Relaxed structures: Y2ScIrGa3Sn2

In Y2ScIrGa3Sn2, every Ga atom was replaced by Al or In. Each began in the structure of Y2ScIrGa3Sn2, and the atoms and the lattice relaxed within its symmetry.

Y2ScIrGa3Sn2 (Amm2), relaxed in r2SCAN+D3(BJ):
{"group": "Amm2", "cell": {"a": 4.233, "b": 12.111, "c": 7.252}, "sites": [["Ga", "2b", 0.5, 0, 0.0027], ["Ga", "4e", 0.5, 0.1146, 0.6768], ["Ir", "2a", 0, 0, 0.7791], ["Sc", "2a", 0, 0, 0.4126], ["Sn", "4e", 0.5, 0.1574, 0.2916], ["Y", "4d", 0, 0.1985, 0.9913]]}

Y2ScIrAl3Sn2 (Amm2), relaxed in PBEsol:
{"group": "Amm2", "cell": {"a": 4.228, "b": 12.161, "c": 7.191}, "sites": [["Al", "2b", 0.5, 0, 0.006], ["Al", "4e", 0.5, 0.1122, 0.6772], ["Ir", "2a", 0, 0, 0.78], ["Sc", "2a", 0, 0, 0.4052], ["Sn", "4e", 0.5, 0.1593, 0.2918], ["Y", "4d", 0, 0.2003, 0.9924]]}

Y2ScIrAl3Sn2 (Amm2), relaxed in r2SCAN+D3(BJ):
{"group": "Amm2", "cell": {"a": 4.249, "b": 12.178, "c": 7.201}, "sites": [["Al", "2b", 0.5, 0, 0.0047], ["Al", "4e", 0.5, 0.1113, 0.6779], ["Ir", "2a", 0, 0, 0.7798], ["Sc", "2a", 0, 0, 0.4054], ["Sn", "4e", 0.5, 0.1592, 0.2917], ["Y", "4d", 0, 0.2005, 0.9924]]}

Y2ScIrAl3Sn2 (Amm2), relaxed in HSE06:
{"group": "Amm2", "cell": {"a": 4.258, "b": 12.232, "c": 7.233}, "sites": [["Al", "2b", 0.5, 0, 0.0047], ["Al", "4e", 0.5, 0.1113, 0.6779], ["Ir", "2a", 0, 0, 0.7799], ["Sc", "2a", 0, 0, 0.4069], ["Sn", "4e", 0.5, 0.1594, 0.2915], ["Y", "4d", 0, 0.1997, 0.9918]]}

Y2ScIrIn3Sn2 (Amm2), relaxed in PBEsol:
{"group": "Amm2", "cell": {"a": 4.305, "b": 12.694, "c": 7.503}, "sites": [["In", "2b", 0.5, 0, 0.0195], ["In", "4e", 0.5, 0.1208, 0.6704], ["Ir", "2a", 0, 0, 0.7804], ["Sc", "2a", 0, 0, 0.4135], ["Sn", "4e", 0.5, 0.1597, 0.2921], ["Y", "4d", 0, 0.1965, 0.9878]]}

Y2ScIrIn3Sn2 (Amm2), relaxed in r2SCAN+D3(BJ):
{"group": "Amm2", "cell": {"a": 4.334, "b": 12.73, "c": 7.523}, "sites": [["In", "2b", 0.5, 0, 0.0188], ["In", "4e", 0.5, 0.1204, 0.6707], ["Ir", "2a", 0, 0, 0.7802], ["Sc", "2a", 0, 0, 0.414], ["Sn", "4e", 0.5, 0.1596, 0.292], ["Y", "4d", 0, 0.1963, 0.9878]]}

Y2ScIrIn3Sn2 (Amm2), relaxed in HSE06:
{"group": "Amm2", "cell": {"a": 4.352, "b": 12.783, "c": 7.546}, "sites": [["In", "2b", 0.5, 0, 0.0184], ["In", "4e", 0.5, 0.1199, 0.671], ["Ir", "2a", 0, 0, 0.7802], ["Sc", "2a", 0, 0, 0.4148], ["Sn", "4e", 0.5, 0.16, 0.2918], ["Y", "4d", 0, 0.196, 0.9875]]}

Y2ScIrAl3Sn2 (Amm2), held on the lattice of Y2ScIrGa3Sn2, relaxed in r2SCAN:
{"group": "Amm2", "cell": {"a": 4.252, "b": 12.191, "c": 7.303}, "sites": [["Al", "2b", 0.5, 0, 0.0023], ["Al", "4e", 0.5, 0.1114, 0.6782], ["Ir", "2a", 0, 0, 0.7794], ["Sc", "2a", 0, 0, 0.4091], ["Sn", "4e", 0.5, 0.1586, 0.2912], ["Y", "4d", 0, 0.2, 0.9921]]}

Y2ScIrAl3Sn2 (Amm2), held on the lattice of Y2ScIrGa3Sn2, relaxed in PBEsol:
{"group": "Amm2", "cell": {"a": 4.214, "b": 12.078, "c": 7.233}, "sites": [["Al", "2b", 0.5, 0, 0.0048], ["Al", "4e", 0.5, 0.1128, 0.6771], ["Ir", "2a", 0, 0, 0.7793], ["Sc", "2a", 0, 0, 0.4065], ["Sn", "4e", 0.5, 0.1589, 0.2915], ["Y", "4d", 0, 0.2006, 0.993]]}

Y2ScIrAl3Sn2 (Amm2), held on the lattice of Y2ScIrGa3Sn2, relaxed in r2SCAN+D3(BJ):
{"group": "Amm2", "cell": {"a": 4.233, "b": 12.11, "c": 7.252}, "sites": [["Al", "2b", 0.5, 0, 0.0033], ["Al", "4e", 0.5, 0.1118, 0.678], ["Ir", "2a", 0, 0, 0.7791], ["Sc", "2a", 0, 0, 0.407], ["Sn", "4e", 0.5, 0.1588, 0.2913], ["Y", "4d", 0, 0.2007, 0.9929]]}

Y2ScIrAl3Sn2 (Amm2), held on the lattice of Y2ScIrGa3Sn2, relaxed in HSE06:
{"group": "Amm2", "cell": {"a": 4.248, "b": 12.19, "c": 7.282}, "sites": [["Al", "2b", 0.5, 0, 0.0035], ["Al", "4e", 0.5, 0.1116, 0.6781], ["Ir", "2a", 0, 0, 0.7794], ["Sc", "2a", 0, 0, 0.4085], ["Sn", "4e", 0.5, 0.159, 0.2912], ["Y", "4d", 0, 0.1998, 0.992]]}
